Relaxed structures: Zr2PdSi2

Hydrostatic pressure was applied to Zr2PdSi2. The atoms and the lattice relaxed at each pressure.

Zr2PdSi2 (Immm), at 1.5 GPa, relaxed in r2SCAN (VASP):
{"group": "Immm", "cell": {"a": 3.799, "b": 5.391, "c": 8.222}, "sites": [["Pd", "2b", 0, 0.5, 0.5], ["Si", "4g", 0, 0.2809, 0], ["Zr", "4i", 0, 0, 0.2962]]}

Zr2PdSi2 (Immm), at 1.5 GPa, relaxed in PBEsol (Quantum ESPRESSO):
{"group": "Immm", "cell": {"a": 3.78, "b": 5.352, "c": 8.154}, "sites": [["Pd", "2b", 0, 0.5, 0.5], ["Si", "4g", 0, 0.2803, 0], ["Zr", "4i", 0, 0, 0.2959]]}

Zr2PdSi2 (Immm), at 3 GPa, relaxed in r2SCAN (VASP):
{"group": "Immm", "cell": {"a": 3.788, "b": 5.375, "c": 8.198}, "sites": [["Pd", "2b", 0, 0.5, 0.5], ["Si", "4g", 0, 0.281, 0], ["Zr", "4i", 0, 0, 0.2961]]}

Zr2PdSi2 (Immm), at 3 GPa, relaxed in PBEsol (Quantum ESPRESSO):
{"group": "Immm", "cell": {"a": 3.77, "b": 5.337, "c": 8.129}, "sites": [["Pd", "2b", 0, 0.5, 0.5], ["Si", "4g", 0, 0.2804, 0], ["Zr", "4i", 0, 0, 0.2958]]}

Zr2PdSi2 (Immm), at 4.5 GPa, relaxed in r2SCAN (VASP):
{"group": "Immm", "cell": {"a": 3.778, "b": 5.359, "c": 8.174}, "sites": [["Pd", "2b", 0, 0.5, 0.5], ["Si", "4g", 0, 0.2811, 0], ["Zr", "4i", 0, 0, 0.296]]}

Zr2PdSi2 (Immm), at 4.5 GPa, relaxed in PBEsol (Quantum ESPRESSO):
{"group": "Immm", "cell": {"a": 3.76, "b": 5.322, "c": 8.105}, "sites": [["Pd", "2b", 0, 0.5, 0.5], ["Si", "4g", 0, 0.2805, 0], ["Zr", "4i", 0, 0, 0.2957]]}

Zr2PdSi2 (Immm), at 6 GPa, relaxed in r2SCAN (VASP):
{"group": "Immm", "cell": {"a": 3.768, "b": 5.344, "c": 8.151}, "sites": [["Pd", "2b", 0, 0.5, 0.5], ["Si", "4g", 0, 0.2811, 0], ["Zr", "4i", 0, 0, 0.2959]]}

Zr2PdSi2 (Immm), at 6 GPa, relaxed in PBEsol (Quantum ESPRESSO):
{"group": "Immm", "cell": {"a": 3.75, "b": 5.308, "c": 8.082}, "sites": [["Pd", "2b", 0, 0.5, 0.5], ["Si", "4g", 0, 0.2806, 0], ["Zr", "4i", 0, 0, 0.2956]]}
